Relaxed structures: Si8C7Ge

The amount of N in Si8C7Ge was varied, by putting it in place of one C atom (site 1 of 7) in cells of 32 and 16 atoms. In each cell the atoms and the lattice relaxed.

N substituting for C (site 1 of 7) in Si8C7Ge (Pm), 7.14% N, relaxed in PBEsol (Quantum ESPRESSO) (doubtful: the cells may differ in a second way, such as a distortion that only some of them made, so their differences needn't come from the stated change):
32
Lattice="-6.2054 0 0 -3.1027 5.5384 0.0031 3.1027 -0.0297 -10.4649" pbc="T T T"
C -4.654 2.768 -10.357
C -1.551 2.802 -10.42
C -6.199 5.502 -10.253
C -3.109 5.502 -10.253
Si -3.1 1.83 -9.786
Si -0.003 1.83 -9.786
Si -4.654 4.566 -9.736
Si -1.551 4.587 -9.713
C -3.083 1.822 -7.858
C -0.02 1.822 -7.858
N -4.654 4.566 -7.864
C -1.551 4.553 -7.844
Si -6.225 5.512 -7.264
Si -3.083 5.512 -7.264
Si -4.654 2.717 -7.226
Si -1.551 2.757 -7.193
C -6.177 5.463 -5.409
C -3.131 5.463 -5.409
C -4.654 2.812 -5.349
C -1.551 2.771 -5.285
Si -4.654 0.905 -5.047
Si -1.551 0.892 -4.828
Si -6.203 3.694 -4.611
Si -3.105 3.694 -4.611
Ge -4.654 1.084 -2.816
C -6.225 3.703 -2.642
C -3.083 3.703 -2.642
Ge -1.551 0.853 -2.546
Si -4.654 3.05 -1.867
Si -1.551 2.964 -1.829
Si -6.42 5.255 -1.642
Si -2.888 5.255 -1.642

N substituting for C (site 1 of 7) in Si8C7Ge (Pm), 14.3% N, relaxed in PBEsol (Quantum ESPRESSO):
16
Lattice="-3.1249 0 0 0 -5.5442 0.0059 0 0.0125 10.3625" pbc="T T T"
C -1.562 -2.733 0.088
C 0 -0.026 0.231
Si 0 -3.688 0.666
Si -1.562 -0.945 0.725
C 0 -3.678 2.58
N -1.562 -0.951 2.581
Si 0 -5.523 3.161
Si -1.562 -2.794 3.232
C 0 -0.071 4.994
C -1.562 -2.72 5.109
Si -1.562 -4.63 5.448
Si 0 -1.827 5.804
Ge -1.562 -4.561 7.71
C 0 -1.823 7.773
Si -1.562 -2.522 8.535
Si 0 -0.235 8.718
